Relaxed structures: GaInAs2

In GaInAs2, one In atom in 8 (site 1 of 2) was replaced by Zn or Cd. All runs used one cell of 32 atoms, in which the atoms and the lattice relaxed.

Zn substituting for In (site 1 of 2) in GaInAs2 (P3m1), 1 in 8, relaxed in LDA:
{"group": "P3m1", "cell": {"a": 8.124, "c": 13.524}, "sites": [["As", "1a", 0, 0, 0.4228], ["As", "1a", 0, 0, 0.9373], ["As", "1b", "1/3", "2/3", 0.1729], ["As", "1b", "1/3", "2/3", 0.7], ["As", "3d", 0.3133, 0.1566, 0.1759], ["As", "3d", 0.3326, 0.1663, 0.6996], ["As", "3d", 0.5006, 0.0013, 0.9379], ["As", "3d", 0.5009, 0.0019, 0.434], ["Ga", "1a", 0, 0, 0.758], ["Ga", "1b", "1/3", "2/3", 0.994], ["Ga", "3d", 0.3323, 0.1662, 0.9973], ["Ga", "3d", 0.5002, 0.0004, 0.7574], ["In", "1b", "1/3", "2/3", 0.5071], ["In", "3d", 0.326, 0.163, 0.5071], ["In", "3d", 0.503, 0.006, 0.2425], ["Zn", "1a", 0, 0, 0.245]]}

Cd substituting for In (site 1 of 2) in GaInAs2 (P3m1), 1 in 8, relaxed in LDA:
{"group": "P3m1", "cell": {"a": 8.16, "c": 13.616}, "sites": [["As", "1a", 0, 0, 0.4363], ["As", "1a", 0, 0, 0.9368], ["As", "1b", "1/3", "2/3", 0.1736], ["As", "1b", "1/3", "2/3", 0.6981], ["As", "3d", 0.0009, 0.5005, 0.9364], ["As", "3d", 0.3263, 0.1631, 0.1711], ["As", "3d", 0.3342, 0.1671, 0.7011], ["As", "3d", 0.5011, 0.0022, 0.4339], ["Cd", "1a", 0, 0, 0.2505], ["Ga", "1a", 0, 0, 0.7574], ["Ga", "1b", "1/3", "2/3", 0.9949], ["Ga", "3d", 0.0012, 0.5006, 0.7571], ["Ga", "3d", 0.3346, 0.1673, 0.9939], ["In", "1b", "1/3", "2/3", 0.5056], ["In", "3d", 0.3319, 0.1659, 0.5098], ["In", "3d", 0.5026, 0.0052, 0.243]]}
